Sc2Ge2Se2S3 (P3m1)

Sc2Ge2Se2S3 was modelled from Sc2Ge2Te5 (P-3m1; itself made from Ge2Sb2Te5 by substitution) by replacing Te by Se, then replacing 60% of the Se by S in an ordered pattern.

How was it computed?
The geometry is from rVV10 (our DFT code, 420 eV cutoff) under symmetry constraints. Single-point runs followed with the hybrid HSE06 (VASP) and SCAN (VASP).

Computing times, on virtual CPUs of a shared Intel Xeon (Granite Rapids) server
Method | k-points | One run
rVV10 (our DFT code) | 7×7×2 | 74 s on 1 CPU
SCAN (VASP) | 7×7×2 | not given
HSE06 (VASP) | 4×4×1 | not given
One run is the wall time to compute the 9-atom cell from scratch, at fixed geometry with those k-points, plus any analysis of its bands, orbitals and charges, which differs between methods.

The formation energy's elemental references include the S8 molecule. The geometry comes from the rVV10 functional, which tends to make lattice constants too large, by up to about 3%.

Where are the atoms?
The crystal is trigonal (P3m1). Its primitive cell in extended XYZ format, in Å:
9
Lattice="3.8725 0 0 -1.9363 3.3537 0 0 0 15.6158" pbc="T T T"
Sc 0 0 10.497
Sc 0 0 4.929
Ge 0 2.236 14.078
Ge 1.936 1.118 1.632
S 0 0 0.049
S 0 2.236 3.269
S 0 2.236 9.367
Se 1.936 1.118 12.338
Se 1.936 1.118 6.306

What does the calculation predict?
Property | Method and value
Band gap (eV) | rVV10 gives 0.98, HSE06 gives 1.41, SCAN gives 1.15
Formation energy (eV/atom) | rVV10 gives −1.156
Volume per atom (Å³) | rVV10 gives 22.53
Harmonic-mean electron mass (m_e) | rVV10 gives 0.308, SCAN gives 0.366

In rVV10 the gap is direct; the valence edge is mainly S p and Se p. LDA in the program GPAW disagrees on the volume per atom, giving 20.35 Å³. Local-orbital LDA in the program CP2K disagrees on the volume per atom, giving 20.43 Å³.

What is known of its stability?
At 0 K, rVV10 finds it unstable, with imaginary vibration at the zone centre (down to 45i cm⁻¹), though local-orbital LDA in the program CP2K finds no imaginary vibration at the zone centre.